K3InBr4 (I4/mmm)

The starting structure is a calculated one from the Alexandria database (agm006010217).

Method
Structure relaxed by r2SCAN in our DFT code. Also run on that structure: G0W0@PBEsol (VASP). Relaxed separately: PBEsol (our DFT code).

Computing times, on virtual CPUs of a shared AMD EPYC server
Method | k-points | One run
r2SCAN (our DFT code) | 6×6×6 | 73 s on 1 CPU
PBEsol (our DFT code) | 6×6×6 | 27 s on 1 CPU
MN15-L (VASP) | 6×6×6 | not given
r2SCAN+SOC (our DFT code) | 6×6×6 | 71 s on 2 CPUs
HSE06 (our DFT code) | 3×3×3 | 67 s on 1 CPU
G0W0@PBEsol (VASP) | 4×4×4 | not given
evGW@r2SCAN (VASP) | 2×2×2 | not given
One run is the wall time to compute the 8-atom cell from scratch, at fixed geometry with those k-points, plus any analysis of its bands, orbitals and charges, which differs between methods.

The G0W0@PBEsol gap is rough, as its basis and k-mesh aren't fully converged. The formation energy's elemental references include the Br2 molecule.

Structure
The crystal is tetragonal (I4/mmm). Its primitive cell in POSCAR format:
K3InBr4
1.0
-3.3042 3.3042 6.6241
3.3042 -3.3042 6.6241
3.3042 3.3042 -6.6241
K Br In
3 4 1
Direct
0 0 0
0.75 0.25 0.5
0.25 0.75 0.5
0.5 0 0.5
0 0.5 0.5
0.2483 0.2483 0
0.7517 0.7517 0
0.5 0.5 0

K has 6 Br at 3.29 to 3.31 Å; In has 6 Br at 3.30 to 3.33 Å.

Stability
At 0 K, r2SCAN finds a vibration that is very soft or unstable, though local-orbital LDA in the program SIESTA finds no imaginary vibration at the zone centre.

Properties
Property | r2SCAN | G0W0@PBEsol | PBEsol
Band gap (eV) | 2.72 | 3.80 | 2.23
Formation energy (eV/atom) | −1.761 | n/a | −1.564
Volume per atom (Å³) | 36.16 | n/a | 34.86
Bulk modulus (GPa) | n/a | n/a | 17
Harmonic-mean electron mass (m_e) | 0.423 | n/a | 0.386
Harmonic-mean hole mass (m_e) | 0.43 | n/a | 0.38

In r2SCAN the gap is nearly direct; the valence edge is mainly Br p and In s; the conduction edge is mainly In p. evGW@r2SCAN tends to overestimate gaps. The self-consistent evGW@r2SCAN in the program VASP gives a band gap of 4.73 eV.